Relaxed structures: Pb7SSe4Te2

One point defect at a time was put into Pb7SSe4Te2: Te vacancy; Li interstitial. The perfect cell has 42 atoms. Its lattice was held, and the atoms relaxed.

Pb7SSe4Te2 (C2/m), relaxed in r2SCAN+rVV10:
{"group": "C2/m", "cell": {"a": 7.607, "b": 4.392, "c": 25.207, "beta": 95.77}, "sites": [["Pb", "2a", 0, 0, 0], ["Pb", "4i", 0.0678, 0.5, 0.7035], ["Pb", "4i", 0.1452, 0, 0.4356], ["Pb", "4i", 0.2129, 0.5, 0.1389], ["S", "2d", 0, 0.5, 0.5], ["Se", "4i", 0.1435, 0.5, 0.9304], ["Se", "4i", 0.2113, 0, 0.6343], ["Te", "4i", 0.0726, 0, 0.2176]]}

A neutral Te vacancy in Pb7SSe4Te2 (C2/m), 42-atom cell, relaxed in r2SCAN:
41
Lattice="0.0009 7.6543 0.0002 -6.6293 3.8264 -0.0002 2.2115 1.2768 25.2395" pbc="T T T"
Pb -2.21 3.826 0.069
Pb -4.416 7.655 0.064
Pb 0 7.654 0.069
Se 0.041 2.575 1.763
Se -2.245 6.398 1.766
Se -4.419 10.164 1.766
Pb -4.419 5.503 3.594
Pb -6.282 8.729 3.594
Pb -2.559 8.728 3.598
Te -2.207 3.825 5.439
Te 0 7.658 5.439
Pb -0.086 2.501 7.414
Pb -2.126 6.331 7.414
Pb -4.418 10.301 7.414
Se -4.417 4.957 9.141
Se -0.124 5.177 9.142
Se -2.086 9.001 9.136
Pb -2.21 3.829 10.963
Pb -4.419 7.654 11.039
Pb 0.002 7.653 10.963
S 0.096 2.607 12.557
S -2.297 6.423 12.558
S -4.424 10.107 12.558
Pb -4.419 5.128 14.274
Pb 0.023 5.09 14.274
Pb -2.231 8.917 14.276
Se -2.207 3.822 15.991
Se -4.412 7.658 15.958
Se -0.002 7.659 15.991
Pb -0.025 2.537 17.803
Pb -2.188 6.373 17.805
Pb -4.413 10.226 17.805
Te -4.417 5.106 19.749
Te 0.004 5.103 19.75
Te -2.21 8.929 19.72
Pb -2.209 3.831 21.786
Pb -4.42 7.653 21.797
Pb 0.005 7.652 21.786
Se 0.049 2.58 23.485
Se -2.209 6.328 23.483
Se -4.462 10.231 23.483

A neutral Te vacancy in Pb7SSe4Te2 (C2/m), 42-atom cell, relaxed in PBEsol:
41
Lattice="-0.0007 7.5577 -0.0003 -6.5448 3.7795 0.0003 2.1798 1.2585 24.9108" pbc="T T T"
Pb -2.181 3.78 0.054
Pb -4.359 7.561 0.104
Pb 0 7.559 0.054
Se -0.042 2.495 1.791
Se -2.134 6.27 1.79
Se -4.364 10.134 1.79
Pb 0.266 4.887 3.55
Pb -4.361 5.345 3.55
Pb -2.442 8.667 3.553
Te -2.178 3.777 5.35
Te -0.001 7.562 5.349
Pb -0.05 2.491 7.318
Pb -2.144 6.276 7.309
Pb -4.365 10.121 7.309
Se -4.362 4.964 9.016
Se -0.065 5.077 9.016
Se -2.125 8.851 9.012
Pb -2.184 3.78 10.829
Pb -4.37 7.555 10.828
Pb -0.001 7.555 10.829
S 0.042 2.544 12.391
S -2.222 6.317 12.394
S -4.367 10.034 12.394
Pb -4.366 5.04 14.062
Pb 0 5.036 14.062
Pb -2.191 8.813 14.059
Se -2.182 3.776 15.777
Se -4.362 7.559 15.77
Se -0.003 7.559 15.777
Pb -0.01 2.514 17.551
Pb -2.18 6.298 17.551
Pb -4.364 10.079 17.551
Te -4.364 5.039 19.494
Te -0.001 5.038 19.494
Te -2.183 8.817 19.494
Pb -2.184 3.783 21.502
Pb -4.368 7.556 21.503
Pb 0.001 7.554 21.502
Se 0.002 2.52 23.205
Se -2.183 6.296 23.203
Se -4.366 10.077 23.203

A neutral Te vacancy in Pb7SSe4Te2 (C2/m), 42-atom cell, relaxed in r2SCAN+rVV10:
41
Lattice="0 7.6068 0 -6.5877 3.8034 0 2.1958 1.2677 25.0789" pbc="T T T"
Pb -2.196 3.803 0.075
Pb -4.39 7.608 0.083
Pb 0 7.607 0.075
Se 0.011 2.542 1.776
Se -2.202 6.342 1.777
Se -4.392 10.135 1.777
Pb -4.392 5.441 3.587
Pb -6.267 8.69 3.587
Pb -2.519 8.688 3.593
Te -2.193 3.801 5.396
Te -0.001 7.61 5.396
Pb -0.052 2.505 7.357
Pb -2.149 6.311 7.354
Pb -4.392 10.197 7.354
Se -4.39 4.937 9.072
Se -0.115 5.14 9.072
Se -2.084 8.939 9.069
Pb -2.197 3.804 10.894
Pb -4.394 7.605 10.929
Pb 0 7.606 10.894
S 0.08 2.582 12.47
S -2.27 6.379 12.471
S -4.395 10.058 12.471
Pb -4.393 5.085 14.17
Pb 0.011 5.064 14.17
Pb -2.211 8.866 14.169
Se -2.195 3.8 15.883
Se -4.388 7.609 15.857
Se -0.002 7.609 15.883
Pb -0.017 2.526 17.683
Pb -2.184 6.334 17.683
Pb -4.39 10.155 17.683
Te -4.391 5.073 19.625
Te 0.002 5.071 19.625
Te -2.196 8.874 19.608
Pb -2.197 3.804 21.653
Pb -4.392 7.607 21.659
Pb 0 7.605 21.653
Se 0.03 2.553 23.35
Se -2.196 6.307 23.349
Se -4.419 10.158 23.349

A neutral Li interstitial in Pb7SSe4Te2 (C2/m), 42-atom cell, relaxed in r2SCAN:
43
Lattice="0.0009 7.6543 0.0002 -6.6293 3.8264 -0.0002 2.2115 1.2768 25.2395" pbc="T T T"
Pb -2.212 3.831 0.116
Pb -4.426 7.65 0.117
Pb 0.003 7.65 0.116
Se 0.001 2.552 1.814
Se -2.208 6.38 1.816
Se -4.417 10.205 1.816
Pb -4.422 5.103 3.579
Pb 0 5.1 3.579
Pb -2.209 8.93 3.578
Te -2.214 3.83 5.537
Te 0.001 7.648 5.538
Te -4.412 7.658 5.537
Pb 0.003 2.553 7.508
Pb -2.206 6.38 7.511
Pb -4.416 10.207 7.511
Se -4.426 5.107 9.262
Se 0.001 5.095 9.262
Se -2.201 8.934 9.262
Pb -2.115 3.776 10.982
Pb -4.504 7.604 10.981
Pb 0.004 7.761 10.982
S 0.005 2.554 12.639
S -2.21 6.38 12.627
S -4.417 10.204 12.627
Pb -4.118 4.926 14.241
Pb -0.001 5.452 14.241
Pb -2.506 8.758 14.248
Li 0.008 2.556 15.07
Se -2.114 3.777 16.045
Se -4.506 7.603 16.047
Se 0.005 7.762 16.046
Pb -2.213 6.376 17.833
Pb -4.423 10.203 17.833
Pb -0.004 2.549 18.166
Te -4.371 5.076 19.836
Te 0.002 5.158 19.836
Te -2.257 8.902 19.836
Pb -2.198 3.819 21.89
Pb -4.435 7.645 21.891
Pb -0.001 7.668 21.89
Se 0.002 2.552 23.575
Se -2.208 6.378 23.552
Se -4.418 10.207 23.552

A neutral Li interstitial in Pb7SSe4Te2 (C2/m), 42-atom cell, relaxed in PBEsol:
43
Lattice="-0.0007 7.5577 -0.0003 -6.5448 3.7795 0.0003 2.1798 1.2585 24.9108" pbc="T T T"
Pb -2.183 3.788 0.104
Pb -4.373 7.553 0.105
Pb 0.007 7.552 0.104
Se -0.001 2.519 1.797
Se -2.181 6.301 1.797
Se -4.362 10.077 1.797
Pb -4.365 5.039 3.523
Pb -0.001 5.037 3.522
Pb -2.183 8.817 3.522
Te -2.184 3.779 5.467
Te -4.362 7.559 5.468
Te -0.002 7.556 5.467
Pb 0 2.52 7.412
Pb -2.181 6.299 7.41
Pb -4.363 10.078 7.41
Se -4.361 5.036 9.145
Se -0.002 5.042 9.145
Se -2.19 8.813 9.146
Pb -2.112 3.739 10.839
Pb -4.431 7.519 10.838
Pb 0 7.638 10.839
S -2.184 6.299 12.442
S -4.364 10.076 12.442
S 0 2.519 12.511
Pb -4.107 4.887 14.042
Pb -0.004 5.336 14.042
Pb -2.439 8.669 14.046
Li 0.004 2.522 14.918
Se -2.093 3.732 15.851
Se -4.447 7.51 15.852
Se 0.003 7.658 15.85
Pb -2.186 6.296 17.586
Pb -4.368 10.075 17.586
Pb -0.005 2.517 17.918
Te -4.31 5.007 19.588
Te -0.002 5.101 19.588
Te -2.239 8.785 19.588
Pb -2.163 3.766 21.596
Pb -4.388 7.544 21.597
Pb -0.003 7.58 21.596
Se -0.002 2.518 23.284
Se -2.184 6.297 23.251
Se -4.366 10.077 23.251

A neutral Li interstitial in Pb7SSe4Te2 (C2/m), 42-atom cell, relaxed in r2SCAN+rVV10:
43
Lattice="0 7.6068 0 -6.5877 3.8034 0 2.1958 1.2677 25.0789" pbc="T T T"
Pb -2.198 3.81 0.109
Pb -4.399 7.602 0.11
Pb 0.005 7.602 0.109
Se 0 2.536 1.805
Se -2.195 6.341 1.806
Se -4.39 10.142 1.806
Pb -2.196 8.875 3.549
Pb -4.394 5.072 3.551
Pb -0.001 5.069 3.551
Te -2.199 3.805 5.504
Te -4.388 7.609 5.504
Te 0 7.603 5.504
Pb 0.001 2.536 7.459
Pb -2.194 6.34 7.462
Pb -4.39 10.143 7.462
Se -4.393 5.071 9.208
Se -0.001 5.07 9.208
Se -2.197 8.874 9.208
Pb -2.115 3.758 10.911
Pb -4.468 7.563 10.91
Pb 0.001 7.699 10.911
S -2.197 6.34 12.535
S -4.392 10.141 12.535
S 0.003 2.537 12.584
Pb -4.115 4.908 14.142
Pb -0.003 5.393 14.142
Pb -2.471 8.716 14.147
Li 0.006 2.539 15.003
Se -2.105 3.755 15.949
Se -4.476 7.558 15.95
Se 0.003 7.71 15.949
Pb -2.2 6.337 17.709
Pb -4.396 10.14 17.709
Pb -0.004 2.533 18.048
Te -4.341 5.042 19.716
Te 0 5.13 19.716
Te -2.248 8.845 19.715
Pb -2.181 3.793 21.745
Pb -4.411 7.596 21.747
Pb -0.001 7.625 21.745
Se 0 2.536 23.433
Se -2.196 6.338 23.407
Se -4.393 10.143 23.407
